Relaxed structures: Ta4Mo3

In Ta4Mo3, one Ta atom in 16 (site 1 of 2) was replaced by Ti or Hf. All runs used one cell of 28 atoms, in which the atoms and the lattice relaxed.

Ti substituting for Ta (site 1 of 2) in Ta4Mo3 (R-3m), 1 in 16, relaxed in r2SCAN (VASP):
{"group": "R3m", "cell": {"a": 9.121, "c": 19.65}, "sites": [["Mo", "3a", 0, 0, 0.4315], ["Mo", "3a", 0, 0, 0.5692], ["Mo", "3a", 0, 0, 0.9997], ["Mo", "9b", 0.0001, 0.5, 0.4314], ["Mo", "9b", 0.0007, 0.5003, 0], ["Mo", "9b", 0.1673, 0.3345, 0.9018], ["Ta", "3a", 0, 0, 0.2873], ["Ta", "3a", 0, 0, 0.7126], ["Ta", "3a", 0, 0, 0.8624], ["Ta", "9b", 0.0001, 0.5, 0.2875], ["Ta", "9b", 0.0004, 0.5002, 0.1382], ["Ta", "9b", 0.0007, 0.5003, 0.8618], ["Ta", "9b", 0.0014, 0.5007, 0.7129], ["Ti", "3a", 0, 0, 0.1365]]}

Ti substituting for Ta (site 1 of 2) in Ta4Mo3 (R-3m), 1 in 16, relaxed in PBEsol (VASP):
{"group": "R3m", "cell": {"a": 9.037, "c": 19.555}, "sites": [["Mo", "3a", 0, 0, 0.4312], ["Mo", "3a", 0, 0, 0.5694], ["Mo", "3a", 0, 0, 0.9998], ["Mo", "9b", 0.0008, 0.5004, 0], ["Mo", "9b", 0.1668, 0.3336, 0.7643], ["Mo", "9b", 0.1672, 0.3344, 0.9022], ["Ta", "3a", 0, 0, 0.2872], ["Ta", "3a", 0, 0, 0.7128], ["Ta", "3a", 0, 0, 0.8619], ["Ta", "9b", 0, 0.5, 0.2874], ["Ta", "9b", 0.0004, 0.5002, 0.1387], ["Ta", "9b", 0.001, 0.5005, 0.8613], ["Ta", "9b", 0.0014, 0.5007, 0.713], ["Ti", "3a", 0, 0, 0.1372]]}

Hf substituting for Ta (site 1 of 2) in Ta4Mo3 (R-3m), 1 in 16, relaxed in r2SCAN (VASP):
{"group": "R3m", "cell": {"a": 9.146, "c": 19.71}, "sites": [["Hf", "3a", 0, 0, 0.1376], ["Mo", "3a", 0, 0, 0.4312], ["Mo", "3a", 0, 0, 0.5696], ["Mo", "3a", 0, 0, 0.9981], ["Mo", "9b", 0.0007, 0.5003, 0], ["Mo", "9b", 0.004, 0.502, 0.4309], ["Mo", "9b", 0.167, 0.334, 0.9018], ["Ta", "3a", 0, 0, 0.2886], ["Ta", "3a", 0, 0, 0.713], ["Ta", "3a", 0, 0, 0.8625], ["Ta", "9b", 0.0002, 0.5001, 0.7124], ["Ta", "9b", 0.0003, 0.5002, 0.2876], ["Ta", "9b", 0.0004, 0.5002, 0.1381], ["Ta", "9b", 0.1683, 0.3366, 0.1956]]}

Hf substituting for Ta (site 1 of 2) in Ta4Mo3 (R-3m), 1 in 16, relaxed in PBEsol (VASP):
{"group": "R3m", "cell": {"a": 9.061, "c": 19.622}, "sites": [["Hf", "3a", 0, 0, 0.1382], ["Mo", "3a", 0, 0, 0.4308], ["Mo", "3a", 0, 0, 0.5698], ["Mo", "3a", 0, 0, 0.9983], ["Mo", "9b", 0.0007, 0.5003, 0], ["Mo", "9b", 0.0037, 0.5018, 0.4305], ["Mo", "9b", 0.1669, 0.3337, 0.9023], ["Ta", "3a", 0, 0, 0.2884], ["Ta", "3a", 0, 0, 0.713], ["Ta", "3a", 0, 0, 0.8619], ["Ta", "9b", 0.0002, 0.5001, 0.7125], ["Ta", "9b", 0.0003, 0.5001, 0.2875], ["Ta", "9b", 0.0004, 0.5002, 0.1386], ["Ta", "9b", 0.1682, 0.3363, 0.1951]]}
